Computed properties of La2Mg7Cd (C222)

This crystal was built from LaCd4 (Cmcm; itself made from LaZn4 by substitution) by replacing 87.5% of the Cd by Mg in an ordered pattern.

VASP relaxed the cell in PBEsol, with PBE PAW potentials (Mg, Cd, La), a 450 eV cutoff, Gaussian smearing of 0.1 eV. A copy was also relaxed with the machine-learned potential PET-MAD-S 1.6.

Computing times, on virtual CPUs of a shared AMD EPYC server
Method | k-points | One run
PBEsol (VASP) | 6×5×6 | 6.1 min on 1 CPU
PET-MAD-S 1.6 | n/a | under 1 s on 1 CPU
One run is the wall time to compute the 10-atom cell from scratch, at fixed geometry with those k-points, plus any analysis of its bands, orbitals and charges, which differs between methods.

A machine-learned potential finds that this structure, once disturbed, distorts and gains at least 43 meV per atom. The density of states is a broadened average over interpolated bands, and can be 20% or more from the value at the Fermi level itself.

The crystal is orthorhombic (C222). Its primitive cell in extended XYZ format, in Å:
10
Lattice="-4.3949 0 4.3949 4.4408 0 4.4408 2.1974 6.7432 -2.1974" pbc="T T T"
Mg -3.296 0 3.296
Mg -1.099 0 1.099
Mg -1.076 0 5.517
Mg 1.016 4.794 5.476
Mg 1.228 4.794 1.162
Mg 1.081 1.95 5.411
Mg 1.162 1.95 1.228
Cd 1.122 0 3.319
La -1.168 3.372 3.227
La 3.412 3.372 3.412

Property | Method and value
Formation energy (eV/atom) | PBEsol gives −0.019, PET-MAD-S 1.6 gives −0.044
Volume per atom (Å³) | PBEsol gives 26.32, PET-MAD-S 1.6 gives 26.41
Density of states within 0.4 eV of E_F (states/eV per atom) | PBEsol gives 0.71

It has no band gap in PBEsol, and the states at the Fermi level are mainly La d and Mg p.

At 0 K, PET-MAD-S 1.6 finds it unstable, with imaginary vibration at the zone centre (down to 28i cm⁻¹).